Crystal record: LuCuGe (P63mc)

This crystal was derived from LuCuSn (P63mc) by replacing Sn by Ge.

Structure relaxed by r2SCAN in a DFT program. Relaxed separately: PBEsol.

Computing times, on virtual CPUs of a shared AMD EPYC server
Method | k-points | One run
r2SCAN | 11×11×6 | 77 s on 1 CPU
PBEsol | 11×11×6 | 54 s on 1 CPU
r2SCAN+SOC | 11×11×6 | 4 min on 6 CPUs
HSE06 | 9×9×5 | 64 s on 8 CPUs
HISS+SOC | 9×9×5 | 3.4 min on 16 CPUs
One run is the wall time to compute the 6-atom cell from scratch, at fixed geometry with those k-points, plus any analysis of its bands, orbitals and charges, which differs between methods.

The plasma energy is the unscreened one, from the bands' slopes on the Fermi surface, which was sampled on a fine grid of its own, and not on the k-mesh. It is not the plasmon's energy, which is shifted by transitions between bands. Among metals that have been measured, Drude fits to optical data mostly come within 10% of such values for simple and noble metals. They are up to about 40% lower for transition metals and their compounds, and lower still for strongly correlated ones. The mean over directions is a root mean square, and can be far from the value in any one direction: here the values in the basal plane and along c differ by a factor of up to 1.6. The resistivity is only the part that phonons cause in a perfect, ordered crystal, by the Boltzmann equation with harmonic phonons and no thermal expansion. In tests, half of 74 compounds measured 1.1 to 2 times r2SCAN's value, or 1.2 to 2.1 times PBEsol's, in part from their defects. A quarter measured more, carbides often several times as much, and a few about a third less than was computed. The mean over directions is the inverse of the mean conductivity, and is near a polycrystal's value.

The crystal is hexagonal (P63mc). Its primitive cell in POSCAR format:
LuCuGe
1.0
4.1982 0 0
-2.0991 3.6358 0
0 0 6.9345
Cu Ge Lu
2 2 2
Direct
0.3333 0.6667 0.1878
0.6667 0.3333 0.6878
0.3333 0.6667 0.7637
0.6667 0.3333 0.2637
0 0 0.9847
0 0 0.4847

At 0 K, r2SCAN finds no imaginary vibration in a supercell of 192 atoms.

Formation energy (eV/atom): r2SCAN gives −0.717, PBEsol gives −0.690
Volume per atom (Å³): r2SCAN gives 17.64, PBEsol gives 17.21
Resistivity from phonons at 300 K (mean over directions), in μΩ cm: PBEsol gives 21.7
Drude plasma energy (mean over directions), in eV: r2SCAN gives 2.20, PBEsol gives 2.40

It has no band gap in r2SCAN. It has none in HSE06 or HISS+SOC either.